Cs2Fe3ZrF12 (C2/m)

The starting structure is that of Cs2Cu3ZrF12 (R-3m), with Cu replaced by Fe.

VASP relaxed the atoms and the lattice in PBE+U, with PBE PAW potentials (F, Fe_pv, Zr_sv, Cs_sv), a 520 eV cutoff, Gaussian smearing of 0.05 eV, U = 5.3 eV on Fe d and 4×4×4 k-points along the computed cell's own vectors. r2SCAN was run once at that geometry, with no U, from the same starting spins. The spins are collinear and spin–orbit coupling is left out, so no moment has an orbital part. An atom's moment is the part within a sphere round it, so the atoms' moments needn't add up to the cell's. In a test, such moments on V to Ni lay typically 0.2 to 0.4 μB from measured ordered moments. In a test, a search of spin orders like the one below ended with antiparallel spins for three in four known antiferromagnets, and with parallel ones for seven in eight ferromagnets.

Computing times, on virtual CPUs of a shared Intel Xeon server
Method | k-points | Work | Runs | Total CPU time
PBE+U (VASP) | 4×4×4 | 1 cell of 18 atoms, relaxed | 7 | 9.7 h
r2SCAN (VASP) | 4×4×4 | 1 cell of 18 atoms, fixed geometry | 1 | 5.7 h
A total includes any relaxation, mostly from another method's geometry, and further runs for band edges, spin states, other properties or references, whose cells and meshes can differ.

The relaxed crystal lies within 0.1 Å of the higher symmetry R-3m. In a test of crystals so near a higher symmetry, about one in twenty had stopped over 1 meV per atom short of its minimum. The PBE+U formation energy is against the pure elements, each relaxed by the same method but with no U on Fe. It includes the fitted corrections of Wang et al. (2021) that the Materials Project uses: −0.462 eV for each F and −2.256 eV for each Fe. In a test on known compounds, such values lay typically 0.05 eV per atom from measured enthalpies, and over 0.18 in one case of ten. It doesn't show whether the crystal is stable against other compounds.

The crystal is monoclinic, C2/m (No. 12), with a = 13.134 Å, b = 7.603 Å, c = 7.935 Å, β = 123.5°. These and the sites are of the conventional cell, and the computed one has 18 atoms.

Element | Site | Position | Spin moment in PBE+U (μB) | Spin moment in r2SCAN (μB)
F | 4i | 0.5705, 0, 0.3281 | −0.01 | −0.02
F | 8j | 0.3788, 0.1912, 0.3284 | 0.01 | 0.02
F | 8j | 0.1196, 0.2997, 0.0590 | 0.00 | 0.00
F | 4i | 0.8212, 0, 0.0599 | 0.04 | 0.07
Fe | 4e | 1/4, 1/4, 0 | 3.78 | 3.70
Fe | 2b | 0, 1/2, 0 | −3.78 | −3.68
Zr | 2d | 0, 1/2, 1/2 | 0.00 | 0.01
Cs | 4i | 0.1028, 0, 0.3081 | 0.00 | 0.00

Property | Method and value
Net spin moment of the 18-atom cell | PBE+U gives 4.00 μB, r2SCAN gives 3.99 μB
Formation energy | PBE+U gives −3.148 eV/atom
Volume | PBE+U gives 18.36 Å³ per atom

In PBE+U the state given has antiparallel spins that don't cancel, and a gap at the computed k-points. Its spins started with sizes of 5 μB on Fe. The crystal was first relaxed from a start with parallel spins, and one other pattern of signs was then tried at that geometry. That lay 7 meV per atom of Fe below the first state, so it was relaxed in its turn and is the one given. The first had parallel spins, with a net moment of 12.00 μB for this cell. So small a difference leaves the true order open. The relaxation kept the symmetry of the atoms and their starting spins. Any distortions of under 0.02 Å were then averaged out. The crystal started in the space group R-3m and ended in C2/m. That change may belong to this one state at 0 K, and need not be seen in a sample.